Relaxed structures: BaAlSiF

One point defect at a time was put into BaAlSiF: F vacancy; Si vacancy; Ba vacancy. The perfect cell has 32 atoms. Its lattice was held, and the atoms relaxed.

BaAlSiF (P4/nmm), relaxed in vdW-DF2 (VASP):
{"group": "P4/nmm", "origin": 2, "cell": {"a": 4.289, "c": 10.096}, "sites": [["Al", "2a", 0.25, 0.75, 0], ["Ba", "2c", 0.25, 0.25, 0.3408], ["F", "2b", 0.25, 0.75, 0.5], ["Si", "2c", 0.25, 0.25, 0.8515]]}

BaAlSiF (P4/nmm), relaxed in r2SCAN+rVV10 (our DFT code):
{"group": "P4/nmm", "origin": 2, "cell": {"a": 4.198, "c": 9.768}, "sites": [["Al", "2a", 0.25, 0.75, 0], ["Ba", "2c", 0.25, 0.25, 0.3402], ["F", "2b", 0.25, 0.75, 0.5], ["Si", "2c", 0.25, 0.25, 0.8497]]}

BaAlSiF (P4/nmm), relaxed in WC (SIESTA):
{"group": "P4/nmm", "origin": 2, "cell": {"a": 4.213, "c": 9.592}, "sites": [["Al", "2a", 0.25, 0.75, 0], ["Ba", "2c", 0.25, 0.25, 0.3384], ["F", "2b", 0.25, 0.75, 0.5], ["Si", "2c", 0.25, 0.25, 0.8456]]}

A neutral F vacancy in BaAlSiF (P4/nmm), 32-atom cell, relaxed in r2SCAN (our DFT code):
{"group": "I-4m2", "cell": {"a": 8.419, "c": 19.689}, "sites": [["Al", "2a", 0, 0, 0], ["Al", "2b", 0, 0, 0.5], ["Al", "4f", 0, 0.5, 0.5003], ["Al", "8g", 0.2491, 0.2491, 0.5], ["Ba", "8i", 0, 0.2396, 0.8384], ["Ba", "8i", 0, 0.2464, 0.3288], ["F", "2c", 0, 0.5, 0.25], ["F", "4e", 0, 0, 0.2468], ["F", "8h", 0.236, 0.264, 0.75], ["Si", "8i", 0, 0.2503, 0.5751], ["Si", "8i", 0, 0.2517, 0.0743]]}

A neutral F vacancy in BaAlSiF (P4/nmm), 32-atom cell, relaxed in PBEsol (our DFT code):
{"group": "I-4m2", "cell": {"a": 8.38, "c": 19.249}, "sites": [["Al", "2c", 0, 0.5, 0.25], ["Al", "2d", 0, 0.5, 0.75], ["Al", "4e", 0, 0, 0.2495], ["Al", "8h", 0.249, 0.251, 0.75], ["Ba", "8i", 0, 0.2534, 0.5792], ["Ba", "8i", 0, 0.2605, 0.0886], ["F", "2b", 0, 0, 0.5], ["F", "4f", 0, 0.5, 0.003], ["F", "8g", 0.2363, 0.2363, 0], ["Si", "8i", 0, 0.2481, 0.3265], ["Si", "8i", 0, 0.2496, 0.8275]]}

A neutral F vacancy in BaAlSiF (P4/nmm), 32-atom cell, relaxed in vdW-DF2 (VASP):
{"group": "I-4m2", "cell": {"a": 8.577, "c": 20.192}, "sites": [["Al", "2c", 0, 0.5, 0.25], ["Al", "2d", 0, 0.5, 0.75], ["Al", "4e", 0, 0, 0.25], ["Al", "8h", 0.2493, 0.2507, 0.75], ["Ba", "8i", 0, 0.254, 0.5784], ["Ba", "8i", 0, 0.26, 0.0882], ["F", "2b", 0, 0, 0.5], ["F", "4f", 0, 0.5, 0.0032], ["F", "8g", 0.235, 0.235, 0], ["Si", "8i", 0, 0.2481, 0.324], ["Si", "8i", 0, 0.2496, 0.8246]]}

A neutral F vacancy in BaAlSiF (P4/nmm), 32-atom cell, relaxed in r2SCAN+rVV10 (our DFT code):
{"group": "I-4m2", "cell": {"a": 8.395, "c": 19.537}, "sites": [["Al", "2c", 0, 0.5, 0.25], ["Al", "2d", 0, 0.5, 0.75], ["Al", "4e", 0, 0, 0.2498], ["Al", "8h", 0.2492, 0.2508, 0.75], ["Ba", "8i", 0, 0.2532, 0.579], ["Ba", "8i", 0, 0.26, 0.0879], ["F", "2b", 0, 0, 0.5], ["F", "4f", 0, 0.5, 0.0029], ["F", "8g", 0.2368, 0.2368, 0], ["Si", "8i", 0, 0.2483, 0.3251], ["Si", "8i", 0, 0.2496, 0.8259]]}

A neutral F vacancy in BaAlSiF (P4/nmm), 32-atom cell, relaxed in WC (SIESTA):
{"group": "I-4m2", "cell": {"a": 8.426, "c": 19.184}, "sites": [["Al", "2c", 0, 0.5, 0.25], ["Al", "2d", 0, 0.5, 0.75], ["Al", "4e", 0, 0, 0.2496], ["Al", "8h", 0.249, 0.251, 0.75], ["Ba", "8i", 0, 0.2533, 0.5796], ["Ba", "8i", 0, 0.2604, 0.0891], ["F", "2b", 0, 0, 0.5], ["F", "4f", 0, 0.5, 0.003], ["F", "8g", 0.2366, 0.2366, 0], ["Si", "8i", 0, 0.2481, 0.327], ["Si", "8i", 0, 0.2496, 0.8281]]}

A neutral Si vacancy in BaAlSiF (P4/nmm), 32-atom cell, spin-polarized, relaxed in r2SCAN (our DFT code):
{"group": "I4mm", "cell": {"a": 8.419, "c": 19.689}, "sites": [["Al", "8d", 0, 0.2494, 0.9986], ["Al", "8d", 0, 0.2521, 0.4992], ["Ba", "2a", 0, 0, 0.1718], ["Ba", "2a", 0, 0, 0.6688], ["Ba", "4b", 0, 0.5, 0.1708], ["Ba", "8c", 0.2457, 0.2457, 0.8318], ["F", "8d", 0, 0.2468, 0.2533], ["F", "8d", 0, 0.2492, 0.7498], ["Si", "2a", 0, 0, 0.9243], ["Si", "4b", 0, 0.5, 0.4236], ["Si", "8c", 0.2492, 0.2492, 0.5731]]}

A neutral Si vacancy in BaAlSiF (P4/nmm), 32-atom cell, spin-polarized, relaxed in PBEsol (our DFT code):
{"group": "I4mm", "cell": {"a": 8.38, "c": 19.249}, "sites": [["Al", "8d", 0, 0.2493, 0.9986], ["Al", "8d", 0, 0.2509, 0.4988], ["Ba", "2a", 0, 0, 0.1715], ["Ba", "2a", 0, 0, 0.6686], ["Ba", "4b", 0, 0.5, 0.1704], ["Ba", "8c", 0.2456, 0.2456, 0.8321], ["F", "8d", 0, 0.2467, 0.2532], ["F", "8d", 0, 0.2493, 0.7498], ["Si", "2a", 0, 0, 0.922], ["Si", "4b", 0, 0.5, 0.4214], ["Si", "8c", 0.2489, 0.2489, 0.5753]]}

A neutral Si vacancy in BaAlSiF (P4/nmm), 32-atom cell, spin-polarized, relaxed in vdW-DF2 (VASP) (doubtful):
{"group": "I4mm", "cell": {"a": 8.577, "c": 20.192}, "sites": [["Al", "8d", 0, 0.25, 0.9991], ["Al", "8d", 0, 0.2515, 0.4968], ["Ba", "2a", 0, 0, 0.1735], ["Ba", "2a", 0, 0, 0.6696], ["Ba", "4b", 0, 0.5, 0.1717], ["Ba", "8c", 0.2455, 0.2455, 0.8323], ["F", "8d", 0, 0.2472, 0.2538], ["F", "8d", 0, 0.2492, 0.75], ["Si", "2a", 0, 0, 0.9255], ["Si", "4b", 0, 0.5, 0.4231], ["Si", "8c", 0.2488, 0.2488, 0.5727]]}

A neutral Si vacancy in BaAlSiF (P4/nmm), 32-atom cell, spin-polarized, relaxed in r2SCAN+rVV10 (our DFT code):
{"group": "I4mm", "cell": {"a": 8.395, "c": 19.537}, "sites": [["Al", "8d", 0, 0.2494, 0.9986], ["Al", "8d", 0, 0.2517, 0.499], ["Ba", "2a", 0, 0, 0.1713], ["Ba", "2a", 0, 0, 0.669], ["Ba", "4b", 0, 0.5, 0.1708], ["Ba", "8c", 0.2461, 0.2461, 0.8318], ["F", "8d", 0, 0.2467, 0.2531], ["F", "8d", 0, 0.2493, 0.7499], ["Si", "2a", 0, 0, 0.9236], ["Si", "4b", 0, 0.5, 0.4229], ["Si", "8c", 0.249, 0.249, 0.5739]]}

A neutral Si vacancy in BaAlSiF (P4/nmm), 32-atom cell, spin-polarized, relaxed in WC (SIESTA):
{"group": "I4mm", "cell": {"a": 8.426, "c": 19.184}, "sites": [["Al", "8d", 0, 0.2497, 0.4982], ["Al", "8d", 0, 0.2497, 0.9989], ["Ba", "2a", 0, 0, 0.1706], ["Ba", "2a", 0, 0, 0.6684], ["Ba", "4b", 0, 0.5, 0.17], ["Ba", "8c", 0.2459, 0.2459, 0.8326], ["F", "8d", 0, 0.2466, 0.2531], ["F", "8d", 0, 0.2494, 0.7499], ["Si", "2a", 0, 0, 0.9218], ["Si", "4b", 0, 0.5, 0.4209], ["Si", "8c", 0.2487, 0.2487, 0.5758]]}

A neutral Ba vacancy in BaAlSiF (P4/nmm), 32-atom cell, relaxed in r2SCAN (our DFT code):
{"group": "I4mm", "cell": {"a": 8.419, "c": 19.689}, "sites": [["Al", "8d", 0, 0.2476, 0.0004], ["Al", "8d", 0, 0.2509, 0.4996], ["Ba", "2a", 0, 0, 0.6671], ["Ba", "4b", 0, 0.5, 0.1724], ["Ba", "8c", 0.2496, 0.2496, 0.3251], ["F", "8d", 0, 0.2429, 0.7468], ["F", "8d", 0, 0.2756, 0.2582], ["Si", "2a", 0, 0, 0.4271], ["Si", "2a", 0, 0, 0.925], ["Si", "4b", 0, 0.5, 0.427], ["Si", "8c", 0.2493, 0.2493, 0.073]]}

A neutral Ba vacancy in BaAlSiF (P4/nmm), 32-atom cell, relaxed in PBEsol (our DFT code):
{"group": "I4mm", "cell": {"a": 8.38, "c": 19.249}, "sites": [["Al", "8d", 0, 0.2475, 0.0001], ["Al", "8d", 0, 0.2511, 0.4998], ["Ba", "2a", 0, 0, 0.6664], ["Ba", "4b", 0, 0.5, 0.1719], ["Ba", "8c", 0.2496, 0.2496, 0.3257], ["F", "8d", 0, 0.2431, 0.7467], ["F", "8d", 0, 0.2753, 0.2583], ["Si", "2a", 0, 0, 0.4254], ["Si", "2a", 0, 0, 0.9224], ["Si", "4b", 0, 0.5, 0.425], ["Si", "8c", 0.2489, 0.2489, 0.0751]]}

A neutral Ba vacancy in BaAlSiF (P4/nmm), 32-atom cell, relaxed in vdW-DF2 (VASP):
{"group": "I4mm", "cell": {"a": 8.577, "c": 20.192}, "sites": [["Al", "8d", 0, 0.2475, 0.0012], ["Al", "8d", 0, 0.2504, 0.4991], ["Ba", "2a", 0, 0, 0.6675], ["Ba", "4b", 0, 0.5, 0.1725], ["Ba", "8c", 0.2492, 0.2492, 0.3246], ["F", "8d", 0, 0.2428, 0.747], ["F", "8d", 0, 0.2741, 0.2576], ["Si", "2a", 0, 0, 0.4268], ["Si", "2a", 0, 0, 0.9261], ["Si", "4b", 0, 0.5, 0.4277], ["Si", "8c", 0.2499, 0.2499, 0.5728]]}

A neutral Ba vacancy in BaAlSiF (P4/nmm), 32-atom cell, relaxed in r2SCAN+rVV10 (our DFT code):
{"group": "I4mm", "cell": {"a": 8.395, "c": 19.537}, "sites": [["Al", "8d", 0, 0.2474, 0.0003], ["Al", "8d", 0, 0.2513, 0.4999], ["Ba", "2a", 0, 0, 0.6671], ["Ba", "4b", 0, 0.5, 0.1721], ["Ba", "8c", 0.2493, 0.2493, 0.3252], ["F", "8d", 0, 0.2432, 0.747], ["F", "8d", 0, 0.2739, 0.2575], ["Si", "2a", 0, 0, 0.4269], ["Si", "2a", 0, 0, 0.9239], ["Si", "4b", 0, 0.5, 0.4263], ["Si", "8c", 0.2488, 0.2488, 0.074]]}

A neutral Ba vacancy in BaAlSiF (P4/nmm), 32-atom cell, relaxed in WC (SIESTA):
{"group": "I4mm", "cell": {"a": 8.426, "c": 19.184}, "sites": [["Al", "8d", 0, 0.2474, 0.9999], ["Al", "8d", 0, 0.2509, 0.4997], ["Ba", "2a", 0, 0, 0.6658], ["Ba", "4b", 0, 0.5, 0.1715], ["Ba", "8c", 0.2497, 0.2497, 0.3263], ["F", "8d", 0, 0.2431, 0.7467], ["F", "8d", 0, 0.2749, 0.2583], ["Si", "2a", 0, 0, 0.4247], ["Si", "2a", 0, 0, 0.9215], ["Si", "4b", 0, 0.5, 0.4243], ["Si", "8c", 0.2488, 0.2488, 0.0757]]}
